Computed properties of Pd2NiSb4 (R-3m)

Pd2NiSb4 was derived from Pd2NiSn4 (R-3m) by replacing Sn by Sb.

Method
The geometry is from r2SCAN (our DFT code, 500 eV cutoff) under symmetry constraints. Single-point runs followed with the hybrid HSE06 (our DFT code) and the hybrid HSEsol (our DFT code). Values from PBEsol (our DFT code) follow a separate relaxation.

Computing times, on virtual CPUs of a shared AMD EPYC server
Method | k-points | One run
r2SCAN (our DFT code) | 11×11×11 | 2.2 min on 1 CPU
r2SCAN (VASP) | 11×11×11 | not given
PBEsol (our DFT code) | 11×11×11 | 79 s on 1 CPU
rMS-RPBEl (VASP) | 11×11×11 | not given
r2SCAN+rVV10 (our DFT code) | 11×11×11 | 77 s on 1 CPU
HSE06 (our DFT code) | 9×9×9 | 44 s on 16 CPUs
HSEsol (our DFT code) | 9×9×9 | 45 s on 16 CPUs
One run is the wall time to compute the 7-atom cell from scratch, at fixed geometry with those k-points, plus any analysis of its bands, orbitals and charges, which differs between methods.

The properties listed below are for a state with no moment on Ni. HSE06 tends to make a metal's bands too wide and its moments too large, so a GGA is often nearer to measurement. HSEsol tends to make a metal's bands too wide and its moments too large, so a GGA is often nearer to measurement. HSEsol is HSE06's screened hybrid on PBEsol in place of PBE. The density of states is a broadened average over interpolated bands, and can be 20% or more from the value at the Fermi level itself.

Structure
The crystal is trigonal (R-3m). Its primitive cell in JSON:
{"lattice_angstrom": [[-2.1354, 3.6985, 0.0], [2.1354, 3.6985, 0.0], [-2.1354, -1.2328, -9.3386]], "species": ["Ni", "Pd", "Pd", "Sb", "Sb", "Sb", "Sb"], "fractional": [[0.0, 0.0, 0.0], [0.0944, 0.8111, 0.7167], [0.9056, 0.1889, 0.2833], [0.2008, 0.5984, 0.3975], [0.7992, 0.4016, 0.6025], [0.3736, 0.2529, 0.8793], [0.6264, 0.7471, 0.1207]]}

Stability
At 0 K, PBEsol finds no imaginary vibration at the zone centre.

Properties
Property | Method and value
Formation energy (eV/atom) | r2SCAN gives −0.213, PBEsol gives −0.268
Volume per atom (Å³) | r2SCAN gives 21.07, PBEsol gives 20.61
Density of states at E_F (states/eV per atom) | r2SCAN gives 0.50, HSE06 gives 0.43, PBEsol gives 0.54, HSEsol gives 0.43
Highest phonon at Γ (cm⁻¹) | PBEsol gives 215

It has no band gap in r2SCAN. It has none in HSE06 or HSEsol either. The machine-learned potential SevenNet-l3i5 has no result, as it relaxes the crystal to another structure.